Relaxed structures: GeSb2Te4

In a sheet of GeSb2Te4, every Sb atom was replaced by Sc or Ga. Each began in the structure of GeSb2Te4, and the atoms and the in-plane lattice relaxed within its symmetry.

A sheet of GeSb2Te4, relaxed in PBE (SIESTA):
7
Lattice="4.2974 0 0 -2.1487 3.7216 0 0 0 23.613" pbc="T T F"
Te 0 0 6.227
Sb 0 2.481 7.971
Te 2.149 1.241 10.008
Sb 0 0 12.041
Te 0 2.481 13.804
Ge 2.149 1.241 16.061
Te 0 0 17.496

A sheet of GeGa2Te4, unstable to distortion according to a learned potential, relaxed in PBE (SIESTA):
7
Lattice="4.1103 0 0 -2.0551 3.5596 0 0 0 23.5727" pbc="T T F"
Te 0 0 6.771
Ga 0 2.373 8.156
Te 2.055 1.187 10.176
Ga 0 0 11.906
Te 0 2.373 13.473
Ge 2.055 1.187 15.649
Te 0 0 17.177

A sheet of GeGa2Te4, held on the lattice of GeSb2Te4, relaxed in PBEsol (GPAW):
7
Lattice="4.1832 0 0 -2.0916 3.6228 0 0 0 23.613" pbc="T T F"
Te 0 0 7.143
Ga 0 2.415 8.437
Te 2.092 1.208 10.369
Ga 0 0 11.975
Te 0 2.415 13.468
Ge 2.092 1.208 15.391
Te 0 0 16.824

A sheet of GeGa2Te4, held on the lattice of GeSb2Te4, relaxed in PBE (SIESTA):
7
Lattice="4.2975 0 0 -2.1488 3.7218 0 0 0 23.613" pbc="T T F"
Te 0 0 6.967
Ga 0 2.481 8.283
Te 2.149 1.241 10.29
Ga 0 0 11.974
Te 0 2.481 13.469
Ge 2.149 1.241 15.583
Te 0 0 17.041
